Relaxed structures: W2Mo2S7Se

The amount of P in W2Mo2S7Se was varied, by putting it in place of one S atom (site 4 of 7) in cells of 36 and 12 atoms. In each cell the atoms and the lattice relaxed.

W2Mo2S7Se (P3m1), relaxed in r2SCAN+D3(BJ) (VASP):
{"group": "P3m1", "cell": {"a": 3.185, "c": 24.886}, "sites": [["Mo", "1a", 0, 0, 0.3732], ["Mo", "1c", "2/3", "1/3", 0.126], ["S", "1a", 0, 0, 0.0638], ["S", "1a", 0, 0, 0.1883], ["S", "1a", 0, 0, 0.5582], ["S", "1c", "2/3", "1/3", 0.311], ["S", "1c", "2/3", "1/3", 0.4354], ["S", "1c", "2/3", "1/3", 0.8157], ["S", "1c", "2/3", "1/3", 0.9407], ["Se", "1a", 0, 0, 0.6893], ["W", "1a", 0, 0, 0.8782], ["W", "1c", "2/3", "1/3", 0.6202]]}

W2Mo2S7Se (P3m1), relaxed in rev-vdW-DF2 (VASP):
{"group": "P3m1", "cell": {"a": 3.185, "c": 24.896}, "sites": [["Mo", "1a", 0, 0, 0.3731], ["Mo", "1c", "2/3", "1/3", 0.1261], ["S", "1a", 0, 0, 0.0633], ["S", "1a", 0, 0, 0.1889], ["S", "1a", 0, 0, 0.5575], ["S", "1c", "2/3", "1/3", 0.3103], ["S", "1c", "2/3", "1/3", 0.4359], ["S", "1c", "2/3", "1/3", 0.8151], ["S", "1c", "2/3", "1/3", 0.9414], ["Se", "1a", 0, 0, 0.6901], ["W", "1a", 0, 0, 0.8783], ["W", "1c", "2/3", "1/3", 0.6202]]}

P substituting for S (site 4 of 7) in W2Mo2S7Se (P3m1), 4.76% P, relaxed in r2SCAN+D3(BJ) (VASP):
{"group": "P31m", "cell": {"a": 5.531, "c": 24.604}, "sites": [["Mo", "1a", 0, 0, 0.3711], ["Mo", "2b", "1/3", "2/3", 0.3707], ["Mo", "3c", 0, 0.3334, 0.128], ["P", "1a", 0, 0, 0.1906], ["S", "1a", 0, 0, 0.0655], ["S", "1a", 0, 0, 0.5569], ["S", "2b", "1/3", "2/3", 0.0651], ["S", "2b", "1/3", "2/3", 0.1901], ["S", "2b", "1/3", "2/3", 0.5569], ["S", "3c", 0, 0.3317, 0.3081], ["S", "3c", 0, 0.3333, 0.9426], ["S", "3c", 0, 0.3333, 0.8164], ["S", "3c", 0, 0.3339, 0.4336], ["Se", "1a", 0, 0, 0.6891], ["Se", "2b", "1/3", "2/3", 0.6891], ["W", "1a", 0, 0, 0.8795], ["W", "2b", "1/3", "2/3", 0.8795], ["W", "3c", 0, 0.3333, 0.6194]]}

P substituting for S (site 4 of 7) in W2Mo2S7Se (P3m1), 4.76% P, relaxed in rev-vdW-DF2 (VASP):
{"group": "P31m", "cell": {"a": 5.531, "c": 24.61}, "sites": [["Mo", "1a", 0, 0, 0.3709], ["Mo", "2b", "1/3", "2/3", 0.3705], ["Mo", "3c", 0, 0.3338, 0.1281], ["P", "1a", 0, 0, 0.1916], ["S", "1a", 0, 0, 0.0651], ["S", "1a", 0, 0, 0.5561], ["S", "2b", "1/3", "2/3", 0.0645], ["S", "2b", "1/3", "2/3", 0.1908], ["S", "2b", "1/3", "2/3", 0.5561], ["S", "3c", 0, 0.3314, 0.3073], ["S", "3c", 0, 0.3333, 0.9434], ["S", "3c", 0, 0.3333, 0.8159], ["S", "3c", 0, 0.334, 0.434], ["Se", "1a", 0, 0, 0.69], ["Se", "2b", "1/3", "2/3", 0.69], ["W", "1a", 0, 0, 0.8796], ["W", "2b", "1/3", "2/3", 0.8796], ["W", "3c", 0, 0.3333, 0.6193]]}

P substituting for S (site 4 of 7) in W2Mo2S7Se (P3m1), 14.3% P, relaxed in r2SCAN+D3(BJ) (VASP):
12
Lattice="3.1938 0 0 -1.5969 2.7659 0 0 0 24.5975" pbc="T T T"
S 0 0 1.596
Mo 1.597 0.922 3.164
P 0 0 4.715
S 1.597 0.922 7.571
Mo 0 0 9.119
S 1.597 0.922 10.663
S 0 0 13.693
W 1.597 0.922 15.231
Se 0 0 16.945
S 1.597 0.922 20.078
W 0 0 21.629
S 1.597 0.922 23.181

P substituting for S (site 4 of 7) in W2Mo2S7Se (P3m1), 14.3% P, relaxed in rev-vdW-DF2 (VASP):
12
Lattice="3.1904 0 0 -1.5952 2.7629 0 0 0 24.6099" pbc="T T T"
S 0 0 1.585
Mo 1.595 0.921 3.163
P 0 0 4.759
S 1.595 0.921 7.554
Mo 0 0 9.119
S 1.595 0.921 10.678
S 0 0 13.675
W 1.595 0.921 15.232
Se 0 0 16.971
S 1.595 0.921 20.071
W 0 0 21.64
S 1.595 0.921 23.211
